Relaxed structures: InGaZnO4

In InGaZnO4, one Ga atom in 4 was replaced by Si or Pb. All runs used one cell of 28 atoms, in which the atoms and the lattice relaxed.

InGaZnO4 (Cmcm), relaxed in r2SCAN:
{"group": "Cmcm", "cell": {"a": 5.797, "b": 8.962, "c": 6.418}, "sites": [["Ga", "4c", 0, 0.3464, 0.75], ["In", "4a", 0, 0, 0], ["O", "8f", 0, 0.2367, 0.5119], ["O", "8g", 0.2389, 0.4914, 0.75], ["Zn", "4c", 0, 0.3383, 0.25]]}

InGaZnO4 (Cmcm), relaxed in PBEsol:
{"group": "Cmcm", "cell": {"a": 5.785, "b": 8.977, "c": 6.42}, "sites": [["Ga", "4c", 0, 0.3456, 0.75], ["In", "4a", 0, 0, 0], ["O", "8f", 0, 0.2364, 0.5108], ["O", "8g", 0.2387, 0.492, 0.75], ["Zn", "4c", 0, 0.3385, 0.25]]}

InGaZnO4 (Cmcm), relaxed in r2SCAN+SOC:
{"group": "Cmcm", "cell": {"a": 5.797, "b": 8.961, "c": 6.417}, "sites": [["Ga", "4c", 0, 0.3464, 0.75], ["In", "4a", 0, 0, 0], ["O", "8f", 0, 0.2367, 0.5119], ["O", "8g", 0.2389, 0.4914, 0.75], ["Zn", "4c", 0, 0.3383, 0.25]]}

InGaZnO4 (Cmcm), relaxed in HSE06:
{"group": "Cmcm", "cell": {"a": 5.81, "b": 8.961, "c": 6.419}, "sites": [["Ga", "4c", 0, 0.3463, 0.75], ["In", "4a", 0, 0, 0], ["O", "8f", 0, 0.2362, 0.5124], ["O", "8g", 0.2393, 0.4907, 0.75], ["Zn", "4c", 0, 0.3388, 0.25]]}

Si substituting for Ga in InGaZnO4 (Cmcm), 1 in 4, relaxed in r2SCAN:
{"group": "Imm2", "cell": {"a": 5.823, "b": 12.827, "c": 8.953}, "sites": [["Ga", "2b", 0, 0.5, 0.6543], ["Ga", "4d", 0, 0.2494, 0.3469], ["In", "4d", 0, 0.1233, 0.9982], ["In", "4d", 0, 0.3727, 0.0031], ["O", "4c", 0.2213, 0, 0.5241], ["O", "4c", 0.239, 0.5, 0.5082], ["O", "4d", 0, 0.1057, 0.7469], ["O", "4d", 0, 0.1303, 0.2372], ["O", "4d", 0, 0.3688, 0.2374], ["O", "4d", 0, 0.3808, 0.7675], ["O", "8e", 0.2401, 0.2519, 0.4911], ["Si", "2a", 0, 0, 0.6452], ["Zn", "2a", 0, 0, 0.3352], ["Zn", "2b", 0, 0.5, 0.3392], ["Zn", "4d", 0, 0.2494, 0.6613]]}

Si substituting for Ga in InGaZnO4 (Cmcm), 1 in 4, relaxed in PBEsol:
{"group": "Imm2", "cell": {"a": 5.815, "b": 12.822, "c": 8.969}, "sites": [["Ga", "2b", 0, 0.5, 0.6552], ["Ga", "4d", 0, 0.2494, 0.3461], ["In", "4d", 0, 0.1233, 0.9983], ["In", "4d", 0, 0.3726, 0.0031], ["O", "4c", 0.2219, 0, 0.5231], ["O", "4c", 0.2386, 0.5, 0.5077], ["O", "4d", 0, 0.1063, 0.7474], ["O", "4d", 0, 0.1297, 0.2369], ["O", "4d", 0, 0.3694, 0.237], ["O", "4d", 0, 0.3801, 0.7678], ["O", "8e", 0.2398, 0.252, 0.4918], ["Si", "2a", 0, 0, 0.6456], ["Zn", "2a", 0, 0, 0.3358], ["Zn", "2b", 0, 0.5, 0.3394], ["Zn", "4d", 0, 0.2493, 0.661]]}

Si substituting for Ga in InGaZnO4 (Cmcm), 1 in 4, relaxed in r2SCAN+SOC:
{"group": "Imm2", "cell": {"a": 5.823, "b": 12.826, "c": 8.953}, "sites": [["Ga", "2b", 0, 0.5, 0.6543], ["Ga", "4d", 0, 0.2494, 0.3469], ["In", "4d", 0, 0.1233, 0.9982], ["In", "4d", 0, 0.3727, 0.0031], ["O", "4c", 0.2213, 0, 0.5241], ["O", "4c", 0.239, 0.5, 0.5082], ["O", "4d", 0, 0.1057, 0.7469], ["O", "4d", 0, 0.1303, 0.2372], ["O", "4d", 0, 0.3688, 0.2374], ["O", "4d", 0, 0.3808, 0.7675], ["O", "8e", 0.2401, 0.2519, 0.4911], ["Si", "2a", 0, 0, 0.6452], ["Zn", "2a", 0, 0, 0.3353], ["Zn", "2b", 0, 0.5, 0.3392], ["Zn", "4d", 0, 0.2494, 0.6613]]}

Pb substituting for Ga in InGaZnO4 (Cmcm), 1 in 4, relaxed in r2SCAN:
{"group": "Imm2", "cell": {"a": 5.826, "b": 12.995, "c": 9.148}, "sites": [["Ga", "2b", 0, 0.5, 0.651], ["Ga", "4d", 0, 0.2538, 0.3459], ["In", "4d", 0, 0.128, 0.0114], ["In", "4d", 0, 0.3737, 0.9914], ["O", "4c", 0.2412, 0.5, 0.5082], ["O", "4c", 0.2468, 0.5, 0.9895], ["O", "4d", 0, 0.1337, 0.2404], ["O", "4d", 0, 0.1411, 0.7839], ["O", "4d", 0, 0.3715, 0.233], ["O", "4d", 0, 0.383, 0.758], ["O", "8e", 0.2351, 0.2483, 0.4924], ["Pb", "2a", 0, 0, 0.6681], ["Zn", "2a", 0, 0, 0.3341], ["Zn", "2b", 0, 0.5, 0.3408], ["Zn", "4d", 0, 0.256, 0.6565]]}

Pb substituting for Ga in InGaZnO4 (Cmcm), 1 in 4, relaxed in PBEsol:
{"group": "Imm2", "cell": {"a": 5.812, "b": 12.999, "c": 9.159}, "sites": [["Ga", "2b", 0, 0.5, 0.6517], ["Ga", "4d", 0, 0.2539, 0.345], ["In", "4d", 0, 0.1278, 0.0114], ["In", "4d", 0, 0.3736, 0.9917], ["O", "4c", 0.2411, 0.5, 0.5074], ["O", "4c", 0.2475, 0.5, 0.9897], ["O", "4d", 0, 0.1331, 0.2402], ["O", "4d", 0, 0.1411, 0.7836], ["O", "4d", 0, 0.372, 0.2326], ["O", "4d", 0, 0.3825, 0.7586], ["O", "8e", 0.2351, 0.2485, 0.4928], ["Pb", "2a", 0, 0, 0.6687], ["Zn", "2a", 0, 0, 0.3343], ["Zn", "2b", 0, 0.5, 0.3408], ["Zn", "4d", 0, 0.256, 0.6565]]}

Pb substituting for Ga in InGaZnO4 (Cmcm), 1 in 4, relaxed in r2SCAN+SOC:
{"group": "Imm2", "cell": {"a": 5.826, "b": 12.993, "c": 9.146}, "sites": [["Ga", "2b", 0, 0.5, 0.6511], ["Ga", "4d", 0, 0.2537, 0.3459], ["In", "4d", 0, 0.1279, 0.0113], ["In", "4d", 0, 0.3736, 0.9916], ["O", "4c", 0.2412, 0.5, 0.5082], ["O", "4c", 0.2469, 0.5, 0.9897], ["O", "4d", 0, 0.1337, 0.2404], ["O", "4d", 0, 0.1408, 0.7836], ["O", "4d", 0, 0.3714, 0.2331], ["O", "4d", 0, 0.383, 0.7582], ["O", "8e", 0.2352, 0.2484, 0.4923], ["Pb", "2a", 0, 0, 0.6679], ["Zn", "2a", 0, 0, 0.3341], ["Zn", "2b", 0, 0.5, 0.3407], ["Zn", "4d", 0, 0.256, 0.6565]]}

Pb substituting for Ga in InGaZnO4 (Cmcm), 1 in 4, relaxed in HSE06:
{"group": "Imm2", "cell": {"a": 5.847, "b": 12.994, "c": 9.139}, "sites": [["Ga", "2b", 0, 0.5, 0.6514], ["Ga", "4d", 0, 0.2535, 0.3461], ["In", "4d", 0, 0.1279, 0.0108], ["In", "4d", 0, 0.3736, 0.9918], ["O", "4c", 0.2415, 0.5, 0.5092], ["O", "4c", 0.2463, 0.5, 0.991], ["O", "4d", 0, 0.1338, 0.2395], ["O", "4d", 0, 0.1388, 0.7831], ["O", "4d", 0, 0.371, 0.2332], ["O", "4d", 0, 0.383, 0.7586], ["O", "8e", 0.2357, 0.2483, 0.4918], ["Pb", "2a", 0, 0, 0.666], ["Zn", "2a", 0, 0, 0.3341], ["Zn", "2b", 0, 0.5, 0.3414], ["Zn", "4d", 0, 0.2556, 0.6567]]}
